Relaxed structures: AgSnBi

In AgSnBi, one Ag atom in 8 was replaced by Mg, Ca or Hg. All runs used one cell of 24 atoms, in which the atoms and the lattice relaxed.

Mg substituting for Ag in AgSnBi (F-43m), 1 in 8, relaxed in r2SCAN (VASP):
{"group": "F-43m", "cell": {"a": 13.855}, "sites": [["Ag", "4b", 0, 0, 0.5], ["Ag", "24g", 0.0005, 0.25, 0.75], ["Bi", "16e", 0.1255, 0.1255, 0.3745], ["Bi", "16e", 0.1256, 0.1256, 0.8744], ["Mg", "4a", 0, 0, 0], ["Sn", "16e", 0.1255, 0.1255, 0.6255], ["Sn", "16e", 0.1282, 0.1282, 0.1282]]}

Mg substituting for Ag in AgSnBi (F-43m), 1 in 8, relaxed in PBEsol (VASP):
{"group": "F-43m", "cell": {"a": 13.709}, "sites": [["Ag", "4b", 0, 0, 0.5], ["Ag", "24g", 0.0002, 0.25, 0.75], ["Bi", "16e", 0.1253, 0.1253, 0.3747], ["Bi", "16e", 0.1259, 0.1259, 0.8741], ["Mg", "4a", 0, 0, 0], ["Sn", "16e", 0.1254, 0.1254, 0.6254], ["Sn", "16e", 0.128, 0.128, 0.128]]}

Ca substituting for Ag in AgSnBi (F-43m), 1 in 8, relaxed in r2SCAN (VASP):
{"group": "F-43m", "cell": {"a": 13.97}, "sites": [["Ag", "4b", 0, 0, 0.5], ["Ag", "24g", 0.0011, 0.25, 0.25], ["Bi", "16e", 0.1263, 0.1263, 0.3737], ["Bi", "16e", 0.1306, 0.1306, 0.8694], ["Ca", "4a", 0, 0, 0], ["Sn", "16e", 0.1284, 0.1284, 0.6284], ["Sn", "16e", 0.1333, 0.1333, 0.1333]]}

Ca substituting for Ag in AgSnBi (F-43m), 1 in 8, relaxed in PBEsol (VASP):
{"group": "F-43m", "cell": {"a": 13.801}, "sites": [["Ag", "4b", 0, 0, 0.5], ["Ag", "24g", 0.0006, 0.25, 0.25], ["Bi", "16e", 0.1258, 0.1258, 0.3742], ["Bi", "16e", 0.1298, 0.1298, 0.8702], ["Ca", "4a", 0, 0, 0], ["Sn", "16e", 0.1268, 0.1268, 0.6268], ["Sn", "16e", 0.1318, 0.1318, 0.1318]]}

Hg substituting for Ag in AgSnBi (F-43m), 1 in 8, relaxed in r2SCAN (VASP):
{"group": "F-43m", "cell": {"a": 13.886}, "sites": [["Ag", "4b", 0, 0, 0.5], ["Ag", "24g", 0.0003, 0.25, 0.25], ["Bi", "16e", 0.1244, 0.1244, 0.3756], ["Bi", "16e", 0.1277, 0.1277, 0.8723], ["Hg", "4a", 0, 0, 0], ["Sn", "16e", 0.1249, 0.1249, 0.6249], ["Sn", "16e", 0.1285, 0.1285, 0.1285]]}

Hg substituting for Ag in AgSnBi (F-43m), 1 in 8, relaxed in PBEsol (VASP):
{"group": "F-43m", "cell": {"a": 13.735}, "sites": [["Ag", "4b", 0, 0, 0.5], ["Ag", "24g", 0.0001, 0.25, 0.25], ["Bi", "16e", 0.1244, 0.1244, 0.3756], ["Bi", "16e", 0.1275, 0.1275, 0.8725], ["Hg", "4a", 0, 0, 0], ["Sn", "16e", 0.1246, 0.1246, 0.6246], ["Sn", "16e", 0.1282, 0.1282, 0.1282]]}
